Relaxed structures: Ag2Cu3Al3

Hydrostatic pressure was applied to Ag2Cu3Al3. The atoms and the lattice relaxed at each pressure.

Ag2Cu3Al3 (C2/m), unstable to distortion according to a learned potential, relaxed in PBEsol (VASP):
{"group": "C2/m", "cell": {"a": 9.356, "b": 4.514, "c": 5.644, "beta": 108.6}, "sites": [["Ag", "4i", 0.0088, 0, 0.2505], ["Al", "2d", 0, 0.5, 0.5], ["Al", "4i", 0.2475, 0.5, 0.3412], ["Cu", "2b", 0, 0.5, 0], ["Cu", "4i", 0.2368, 0.5, 0.8735]]}

Ag2Cu3Al3 (C2/m), at 2 GPa, relaxed in r2SCAN (VASP):
{"group": "C2/m", "cell": {"a": 9.334, "b": 4.484, "c": 5.659, "beta": 108.69}, "sites": [["Ag", "4i", 0.0082, 0, 0.2506], ["Al", "2d", 0, 0.5, 0.5], ["Al", "4i", 0.2468, 0.5, 0.3427], ["Cu", "2b", 0, 0.5, 0], ["Cu", "4i", 0.2359, 0.5, 0.8726]]}

Ag2Cu3Al3 (C2/m), at 2 GPa, relaxed in PBEsol (VASP):
{"group": "C2/m", "cell": {"a": 9.307, "b": 4.485, "c": 5.622, "beta": 108.62}, "sites": [["Ag", "4i", 0.0087, 0, 0.2506], ["Al", "2d", 0, 0.5, 0.5], ["Al", "4i", 0.2475, 0.5, 0.3417], ["Cu", "2b", 0, 0.5, 0], ["Cu", "4i", 0.2369, 0.5, 0.8735]]}

Ag2Cu3Al3 (C2/m), at 4 GPa, relaxed in r2SCAN (VASP):
{"group": "C2/m", "cell": {"a": 9.288, "b": 4.457, "c": 5.638, "beta": 108.72}, "sites": [["Ag", "4i", 0.0082, 0, 0.2507], ["Al", "2d", 0, 0.5, 0.5], ["Al", "4i", 0.2469, 0.5, 0.3431], ["Cu", "2b", 0, 0.5, 0], ["Cu", "4i", 0.2362, 0.5, 0.8727]]}

Ag2Cu3Al3 (C2/m), at 4 GPa, relaxed in PBEsol (VASP):
{"group": "C2/m", "cell": {"a": 9.261, "b": 4.458, "c": 5.604, "beta": 108.65}, "sites": [["Ag", "4i", 0.0087, 0, 0.2507], ["Al", "2d", 0, 0.5, 0.5], ["Al", "4i", 0.2475, 0.5, 0.3422], ["Cu", "2b", 0, 0.5, 0], ["Cu", "4i", 0.237, 0.5, 0.8736]]}

Ag2Cu3Al3 (C2/m), at 6 GPa, relaxed in r2SCAN (VASP):
{"group": "C2/m", "cell": {"a": 9.243, "b": 4.433, "c": 5.62, "beta": 108.74}, "sites": [["Ag", "4i", 0.0082, 0, 0.2507], ["Al", "2d", 0, 0.5, 0.5], ["Al", "4i", 0.2469, 0.5, 0.3435], ["Cu", "2b", 0, 0.5, 0], ["Cu", "4i", 0.2363, 0.5, 0.8728]]}

Ag2Cu3Al3 (C2/m), at 6 GPa, relaxed in PBEsol (VASP):
{"group": "C2/m", "cell": {"a": 9.218, "b": 4.433, "c": 5.584, "beta": 108.67}, "sites": [["Ag", "4i", 0.0086, 0, 0.2507], ["Al", "2d", 0, 0.5, 0.5], ["Al", "4i", 0.2474, 0.5, 0.3426], ["Cu", "2b", 0, 0.5, 0], ["Cu", "4i", 0.2371, 0.5, 0.8736]]}
